Relaxed structures: AgInO2

Hydrostatic pressure was applied to AgInO2. The atoms and the lattice relaxed at each pressure.

AgInO2 (R-3m), relaxed in SCAN (VASP):
{"group": "R-3m", "cell": {"a": 3.286, "c": 18.865}, "sites": [["Ag", "3a", 0, 0, 0], ["In", "3b", 0, 0, 0.5], ["O", "6c", 0, 0, 0.1098]]}

AgInO2 (R-3m), at 4 GPa, relaxed in PBEsol (Quantum ESPRESSO):
{"group": "R-3m", "cell": {"a": 3.23, "c": 18.761}, "sites": [["Ag", "3a", 0, 0, 0], ["In", "3b", 0, 0, 0.5], ["O", "6c", 0, 0, 0.1092]]}

AgInO2 (R-3m), at 4 GPa, relaxed in SCAN (VASP):
{"group": "R-3m", "cell": {"a": 3.241, "c": 18.814}, "sites": [["Ag", "3a", 0, 0, 0], ["In", "3b", 0, 0, 0.5], ["O", "6c", 0, 0, 0.1092]]}

AgInO2 (R-3m), at 4 GPa, relaxed in PBE (CP2K):
{"group": "R-3m", "cell": {"a": 3.302, "c": 19.105}, "sites": [["Ag", "3a", 0, 0, 0], ["In", "3b", 0, 0, 0.5], ["O", "6c", 0, 0, 0.1096]]}

AgInO2 (R-3m), at 8 GPa, relaxed in PBEsol (Quantum ESPRESSO):
{"group": "R-3m", "cell": {"a": 3.19, "c": 18.708}, "sites": [["Ag", "3a", 0, 0, 0], ["In", "3b", 0, 0, 0.5], ["O", "6c", 0, 0, 0.1087]]}

AgInO2 (R-3m), at 8 GPa, relaxed in SCAN (VASP):
{"group": "R-3m", "cell": {"a": 3.202, "c": 18.768}, "sites": [["Ag", "3a", 0, 0, 0], ["In", "3b", 0, 0, 0.5], ["O", "6c", 0, 0, 0.1087]]}

AgInO2 (R-3m), at 8 GPa, relaxed in PBE (CP2K):
{"group": "R-3m", "cell": {"a": 3.257, "c": 19.029}, "sites": [["Ag", "3a", 0, 0, 0], ["In", "3b", 0, 0, 0.5], ["O", "6c", 0, 0, 0.1091]]}

AgInO2 (R-3m), at 16 GPa, relaxed in PBEsol (Quantum ESPRESSO):
{"group": "R-3m", "cell": {"a": 3.121, "c": 18.628}, "sites": [["Ag", "3a", 0, 0, 0], ["In", "3b", 0, 0, 0.5], ["O", "6c", 0, 0, 0.1078]]}

AgInO2 (R-3m), at 16 GPa, relaxed in SCAN (VASP):
{"group": "R-3m", "cell": {"a": 3.136, "c": 18.657}, "sites": [["Ag", "3a", 0, 0, 0], ["In", "3b", 0, 0, 0.5], ["O", "6c", 0, 0, 0.1079]]}

AgInO2 (R-3m), at 16 GPa, relaxed in PBE (CP2K):
{"group": "R-3m", "cell": {"a": 3.182, "c": 18.919}, "sites": [["Ag", "3a", 0, 0, 0], ["In", "3b", 0, 0, 0.5], ["O", "6c", 0, 0, 0.1081]]}
